Computed properties of TiCu2Sb (P4/mmm)

The starting structure is a calculated one from the Alexandria database (agm001228697).

r2SCAN: meta-GGA DFT (our DFT code), gave the structure
HSE06: hybrid DFT (our DFT code), relaxed for itself

Computing times, on virtual CPUs of a shared AMD EPYC server
Method | k-points | One run
r2SCAN (our DFT code) | 9×9×9 | 24 s on 1 CPU
r2SCAN+SOC (our DFT code) | 9×9×9 | 76 s on 1 CPU
MS-B86bl (VASP) | 9×9×9 | not given
HSE06 (our DFT code) | 7×7×7 | 34 s on 2 CPUs
HISS (our DFT code) | 7×7×7 | 33 s on 2 CPUs
One run is the wall time to compute the 4-atom cell from scratch, at fixed geometry with those k-points, plus any analysis of its bands, orbitals and charges, which differs between methods.

The plasma energy is the unscreened one, from the bands' slopes on the Fermi surface, which was sampled on a fine grid of its own, and not on the k-mesh. It is not the plasmon's energy, which is shifted by transitions between bands. Among metals that have been measured, Drude fits to optical data mostly come within 10% of such values for simple and noble metals. They are up to about 40% lower for transition metals and their compounds, and lower still for strongly correlated ones. The mean over directions is a root mean square. The resistivity is only the part that phonons cause in a perfect, ordered crystal, by the Boltzmann equation with harmonic phonons and no thermal expansion. In tests, half of 74 compounds measured 1.1 to 2 times r2SCAN's value, or 1.2 to 2.1 times PBEsol's, in part from their defects. A quarter measured more, carbides often several times as much, and a few about a third less than was computed. The mean over directions is the inverse of the mean conductivity, and is near a polycrystal's value. HSE06 tends to make a metal's bands too wide and its moments too large, so a GGA is often nearer to measurement.

The crystal is tetragonal (P4/mmm). Its primitive cell in JSON:
{"lattice_angstrom": [[3.903, 0.0, 0.0], [0.0, 3.903, 0.0], [0.0, 0.0, 4.0195]], "species": ["Ti", "Cu", "Cu", "Sb"], "fractional": [[0.0, 0.0, 0.0], [0.0, 0.5, 0.5], [0.5, 0.0, 0.5], [0.5, 0.5, 0.0]]}

At 0 K, r2SCAN finds no imaginary vibration in a supercell of 108 atoms.

Formation energy (eV/atom): r2SCAN gives −0.167, HSE06 gives −0.212
Volume per atom (Å³): r2SCAN gives 15.31, HSE06 gives 15.47
Resistivity from phonons at 300 K (mean over directions), in μΩ cm: r2SCAN gives 17.7
Drude plasma energy (mean over directions), in eV: r2SCAN gives 4.34

It has no band gap in r2SCAN, and the states at the Fermi level are mainly Ti d. It has none in HSE06 or HISS either. BLYP in the program VASP disagrees on the volume per atom, giving 16.75 Å³.